Crystal record: Ti2MoGe2Si4 (C222)

The starting structure is that of Ti2MoSi6 (C222), with 1/3 of the Si replaced by Ge in one ordered arrangement.

The geometry is from r2SCAN (our DFT code, 500 eV cutoff) under symmetry constraints. Values from the hybrid HSE06 (our DFT code) and PBEsol (our DFT code) follow a separate relaxation.

Computing times, on virtual CPUs of a shared AMD EPYC server
Method | k-points | One run
r2SCAN (our DFT code) | 8×8×5 | 88 s on 1 CPU
PBEsol (our DFT code) | 8×8×5 | 54 s on 1 CPU
revTPSS (VASP) | 8×8×5 | not given
HSE06 (our DFT code) | 8×8×5 | 91 s on 6 CPUs
HSEsol (our DFT code) | 8×8×5 | 90 s on 6 CPUs
PBEsol+DMFT (w2dynamics) | 8×8×6 | not given
One run is the wall time to compute the 9-atom cell from scratch, at fixed geometry with those k-points, plus any analysis of its bands, orbitals and charges, which differs between methods. DMFT's k-points and times are for primitive cells, which can have fewer atoms, and one run covers its bands and all the iterations of its loop.

The resistivity is only the part that phonons cause in a perfect, ordered crystal, by the Boltzmann equation with harmonic phonons and no thermal expansion. In tests, half of 74 compounds measured 1.1 to 2 times r2SCAN's value, or 1.2 to 2.1 times PBEsol's, in part from their defects. A quarter measured more, carbides often several times as much, and a few about a third less than was computed. The mean over directions is the inverse of the mean conductivity, and is near a polycrystal's value. HSE06 tends to make a metal's bands too wide and its moments too large, so a GGA is often nearer to measurement.

The crystal is orthorhombic (C222). Its primitive cell in fractional coordinates:
a, b, c = 4.768, 4.768, 6.547 Å; α, β, γ = 90°, 90°, 120.2°
Si 0.1632 0.3174 0.6645
Si 0.6826 0.8368 0.3355
Si 0.8368 0.6826 0.6645
Si 0.3174 0.1632 0.3355
Ti 0.5 0 0.6618
Ti 0 0.5 0.3382
Ge 0.167 0.833 0
Ge 0.833 0.167 0
Mo 0.5 0.5 0

Property | Method and value
Formation energy (eV/atom) | r2SCAN gives −0.422, HSE06 gives −0.477, PBEsol gives −0.564
Volume per atom (Å³) | r2SCAN gives 14.29, HSE06 gives 14.15, PBEsol gives 14.11
Resistivity from phonons at 300 K (mean over directions), in μΩ cm | r2SCAN gives 18.7, PBEsol gives 17.7
Bulk modulus (GPa) | PBEsol gives 165

It has no band gap in r2SCAN, and the states at the Fermi level are mainly Ti d and Mo d. It has none in HSE06 or HSEsol either. Dynamical mean-field theory (PBEsol+DMFT in w2dynamics; U = 3.2 eV and J = 0.53 eV on Mo d; U = 3.7 eV and J = 0.57 eV on Ti d) describes the paramagnet at 600 K. Such results depend on U and J. The paramagnet is a Fermi liquid. It has a mass enhancement of 1.1 and no large unscreened d moment.

At 0 K, r2SCAN finds no imaginary vibration in a supercell of 162 atoms.